Relaxed structures: Ba3CaTe4

One point defect at a time was put into Ba3CaTe4: Ba vacancy (site 2 of 3); Ba interstitial; Ar interstitial. The perfect cell has 32 atoms. Its lattice was held, and the atoms relaxed.

Ba3CaTe4 (P2/c), relaxed in r2SCAN:
{"group": "P2/c", "cell": {"a": 8.458, "b": 9.776, "c": 8.45, "beta": 109.5}, "sites": [["Ba", "2e", 0, 0.1228, 0.25], ["Ba", "2e", 0, 0.372, 0.75], ["Ba", "2f", 0.5, 0.3726, 0.25], ["Ca", "2f", 0.5, 0.1214, 0.75], ["Te", "4g", 0.2572, 0.3654, 0.51], ["Te", "4g", 0.2687, 0.1156, 0.9979]]}

Ba3CaTe4 (P2/c), relaxed in PBEsol:
{"group": "P2/c", "cell": {"a": 8.317, "b": 9.616, "c": 8.314, "beta": 109.51}, "sites": [["Ba", "2e", 0, 0.1229, 0.25], ["Ba", "2e", 0, 0.372, 0.75], ["Ba", "2f", 0.5, 0.3727, 0.25], ["Ca", "2f", 0.5, 0.122, 0.75], ["Te", "4g", 0.2574, 0.3656, 0.5099], ["Te", "4g", 0.2685, 0.1157, 0.9982]]}

A neutral Ba vacancy (site 2 of 3) in Ba3CaTe4 (P2/c), 32-atom cell, spin-polarized, relaxed in r2SCAN:
31
Lattice="5.636 0 7.966 0 9.7762 0 -11.2803 0 7.964" pbc="T T T"
Ba -0.706 1.164 1.991
Te -3.612 6.245 3.872
Te -3.703 1.14 3.985
Te 0.966 8.687 4
Te 0.794 3.42 4.149
Ba -2.122 3.68 5.904
Ba -2.069 8.565 5.893
Ca -6.346 1.198 5.973
Ca 2.112 1.174 5.974
Ba -6.346 6.148 5.973
Ba 2.112 6.084 5.974
Te 3.431 3.42 7.8
Te -4.973 3.582 7.88
Te 3.259 8.687 7.949
Te -8.988 1.14 7.962
Te -0.595 1.134 7.956
Te -0.691 6.209 8.022
Te -5.076 8.658 7.961
Te -9.08 6.245 8.075
Ba 0.733 3.669 9.928
Ba -3.528 1.214 9.956
Ba -7.788 3.669 9.985
Ba -3.528 6.149 9.956
Ca -7.746 8.585 9.962
Ca 0.69 8.585 9.95
Te -6.364 6.209 11.891
Te -6.46 1.134 11.957
Te -2.083 3.582 12.032
Te -1.979 8.658 11.952
Ba -4.934 3.68 14.009
Ba -4.987 8.565 14.02

A neutral Ba vacancy (site 2 of 3) in Ba3CaTe4 (P2/c), 32-atom cell, spin-polarized, relaxed in PBEsol:
31
Lattice="5.5409 0 7.8367 0 9.6159 0 -11.0939 0 7.8375" pbc="T T T"
Ba -0.694 1.136 1.959
Te -3.548 6.143 3.813
Te -3.642 1.124 3.918
Te 0.951 8.536 3.935
Te 0.783 3.352 4.087
Ba -2.092 3.628 5.807
Ba -2.031 8.424 5.793
Ca 2.076 1.137 5.878
Ca -6.241 1.186 5.878
Ba -6.241 6.05 5.878
Ba 2.076 5.978 5.878
Te 3.369 3.352 7.668
Te -8.84 1.124 7.838
Te -0.59 1.122 7.831
Te -4.895 3.525 7.759
Te -4.984 8.521 7.828
Te 3.202 8.536 7.82
Te -8.934 6.143 7.943
Te -0.678 6.109 7.893
Ba -3.471 1.199 9.796
Ba -7.665 3.617 9.823
Ba 0.723 3.617 9.769
Ba -3.471 6.052 9.796
Ca -7.614 8.44 9.799
Ca 0.673 8.44 9.794
Te -6.263 6.109 11.7
Te -6.351 1.122 11.761
Te -2.046 3.525 11.834
Te -1.958 8.521 11.764
Ba -4.85 3.628 13.786
Ba -4.91 8.424 13.8

A neutral Ba interstitial in Ba3CaTe4 (P2/c), 32-atom cell, relaxed in r2SCAN:
33
Lattice="5.636 0 7.966 0 9.7762 0 -11.2803 0 7.964" pbc="T T T"
Ba -0.732 1.139 2.021
Ba -0.718 6.044 2.012
Te -3.577 6.11 3.914
Te 0.739 8.487 3.872
Te -3.7 1.07 4.005
Te 0.722 3.588 4.024
Ca -6.333 1.081 5.957
Ba -2.154 3.581 5.999
Ba -6.331 6.093 5.961
Ba -2.259 8.488 6.021
Ba 1.887 0.891 6.143
Ba 1.879 6.3 6.149
Te -4.965 3.496 7.843
Te 3.523 3.589 7.927
Te -9.029 0.959 7.961
Te -9.131 6.21 8.039
Te -0.773 1.033 8.119
Te -0.785 6.15 8.13
Te -5.164 8.568 8.052
Te 3.382 8.487 8.178
Ba -7.759 3.572 9.61
Ca -7.823 8.488 9.92
Ba -3.597 1.154 10.01
Ba 0.657 3.582 9.983
Ba -3.595 6.041 10.01
Ca 0.613 8.497 10.084
Te -6.509 1.092 11.928
Te -6.499 6.097 11.911
Te -2.046 3.498 12.043
Te -2.045 8.572 11.98
Ca -7.75 3.601 12.929
Ba -5.002 8.482 13.956
Ba -4.605 3.571 14.128

A neutral Ba interstitial in Ba3CaTe4 (P2/c), 32-atom cell, relaxed in PBEsol:
33
Lattice="5.5409 0 7.8367 0 9.6159 0 -11.0939 0 7.8375" pbc="T T T"
Ba -0.718 1.121 1.987
Ba -0.703 5.942 1.978
Te -3.516 6.008 3.85
Te 0.721 8.346 3.811
Te -3.634 1.057 3.936
Te 0.699 3.529 3.953
Ca -6.229 1.068 5.862
Ba -2.116 3.523 5.902
Ba -6.225 5.994 5.864
Ba -2.22 8.35 5.922
Ba 1.858 0.886 6.042
Ba 1.853 6.186 6.046
Te -4.886 3.441 7.716
Te -8.879 0.939 7.836
Te 3.462 3.53 7.817
Te -8.977 6.11 7.91
Te -5.075 8.428 7.92
Te -0.766 1.018 7.991
Te -0.774 6.049 8
Te 3.328 8.346 8.047
Ba -7.635 3.513 9.47
Ba 0.646 3.525 9.817
Ba -3.54 5.941 9.85
Ca -7.691 8.346 9.774
Ba -3.543 1.138 9.85
Ca 0.602 8.356 9.916
Te -6.402 1.057 11.729
Te -6.393 6.012 11.714
Te -2.01 3.442 11.846
Te -2.021 8.431 11.788
Ca -7.619 3.541 12.725
Ba -4.926 8.342 13.734
Ba -4.537 3.511 13.899

A neutral Ar interstitial in Ba3CaTe4 (P2/c), 32-atom cell, relaxed in r2SCAN:
33
Lattice="5.636 0 7.966 0 9.7762 0 -11.2803 0 7.964" pbc="T T T"
Ba -0.726 6.265 2.01
Ba -0.816 1.162 2.052
Te -3.546 6.199 3.897
Te -3.701 1.125 4.009
Te 0.855 8.657 3.961
Te 0.736 3.52 4.247
Ca -6.321 1.159 5.97
Ca 2.051 1.176 5.996
Ba -2.125 3.636 6.007
Ba -6.324 6.137 5.971
Ba 2.09 6.142 5.973
Ba -2.121 8.568 5.992
Te 3.272 3.507 7.782
Te -8.858 1.039 7.878
Te -4.958 3.575 7.902
Te -0.577 1.101 7.984
Te -9.011 6.402 8.045
Te -5.036 8.633 7.975
Te 3.352 8.64 7.984
Te -0.678 6.211 8.056
Ar -10.596 3.666 8.929
Ca -7.708 8.618 9.915
Ba -3.508 1.188 9.954
Ba -7.681 3.649 9.969
Ba 0.67 3.642 9.963
Ba -3.513 6.148 9.958
Ca 0.671 8.576 9.959
Te -6.509 1.12 11.947
Te -6.372 6.211 11.875
Te -1.939 8.634 11.921
Te -2.096 3.574 12.035
Ba -4.995 3.617 13.799
Ba -4.914 8.592 13.927

A neutral Ar interstitial in Ba3CaTe4 (P2/c), 32-atom cell, relaxed in PBEsol:
33
Lattice="5.5409 0 7.8367 0 9.6159 0 -11.0939 0 7.8375" pbc="T T T"
Ar 0.668 3.611 0.949
Ba -0.799 1.146 2.015
Ba -0.717 6.16 1.977
Te -3.492 6.097 3.837
Te -3.637 1.107 3.942
Te 0.84 8.512 3.895
Te 0.729 3.461 4.177
Ca -6.215 1.147 5.874
Ca 2.019 1.147 5.896
Ba -2.091 3.577 5.908
Ba -6.22 6.032 5.876
Ba 2.057 6.042 5.872
Ba -2.085 8.427 5.895
Te 3.213 3.449 7.654
Te -8.716 1.025 7.758
Te -4.88 3.515 7.778
Te -4.954 8.49 7.845
Te -0.569 1.086 7.856
Te -0.663 6.105 7.922
Te -8.86 6.297 7.917
Te 3.294 8.496 7.852
Ba -3.453 1.168 9.795
Ba -7.559 3.592 9.811
Ba 0.66 3.583 9.803
Ba -3.455 6.046 9.797
Ca 0.659 8.432 9.799
Ca -7.579 8.474 9.769
Te -6.269 6.114 11.684
Te -1.913 8.491 11.735
Te -6.403 1.105 11.758
Te -2.059 3.515 11.84
Ba -4.913 3.563 13.579
Ba -4.838 8.452 13.706
